Relaxed structures: ScBi2SbTe6

Sheets with different numbers of (100) layers were taken from layered ScBi2SbTe6, stacked as in the bulk. Indices refer to the conventional cell of the ordered crystal (Cm). Each sheet stands free in vacuum, and its atoms and in-plane lattice relaxed.

A sheet of ScBi2SbTe6 (Cm), 1 layer, relaxed in PBE+D3(BJ) (VASP):
10
Lattice="7.418 0 0 0 4.2434 0 0 0 20.3955" pbc="T T F"
Te 4.724 0 6.491
Te 1.396 2.122 6.631
Bi 6.187 2.122 8.034
Sc 2.426 0 8.311
Te 3.614 2.122 10.082
Te 0.098 0 10.151
Sb 1.261 2.122 12.13
Bi 4.966 0 12.192
Te 2.434 0 13.887
Te 6.275 2.122 13.908

A sheet of ScBi2SbTe6 (Cm), 2 layers, relaxed in PBE+D3(BJ) (VASP):
20
Lattice="7.4328 0 0 0 4.2488 0 0 0 30.4568" pbc="T T F"
Te 4.736 0 6.448
Te 1.396 2.124 6.598
Bi 6.193 2.124 7.99
Sc 2.439 0 8.27
Te 3.622 2.124 10.039
Te 0.102 0 10.106
Bi 4.985 0 12.15
Sb 1.251 2.124 12.072
Te 2.442 0 13.83
Te 6.291 2.124 13.862
Te 3.564 2.124 16.589
Te 0.213 0 16.758
Bi 5.01 0 18.161
Sc 1.262 2.124 18.42
Te 2.443 0 20.183
Te 6.36 2.124 20.253
Sb 0.091 0 22.233
Bi 3.806 2.124 22.293
Te 5.115 0 24.004
Te 1.269 2.124 23.986
